Relaxed structures: InSe

In InSe, every Se atom was replaced by N, P or S. Each began in the structure of InSe, and the atoms and the lattice relaxed within its symmetry.

InSe (Fm-3m), relaxed in PBE+D3 (GPAW):
{"group": "Fm-3m", "cell": {"a": 5.857}, "sites": [["In", "4a", 0, 0, 0], ["Se", "4b", 0, 0, 0.5]]}

InS (Fm-3m), unstable to distortion according to a learned potential, relaxed in PBE+D3 (GPAW):
{"group": "Fm-3m", "cell": {"a": 5.629}, "sites": [["In", "4a", 0, 0, 0], ["S", "4b", 0, 0, 0.5]]}

InS (Fm-3m), held on the lattice of InSe, relaxed in PBE (VASP):
{"group": "Fm-3m", "cell": {"a": 5.923}, "sites": [["In", "4a", 0, 0, 0], ["S", "4b", 0, 0, 0.5]]}
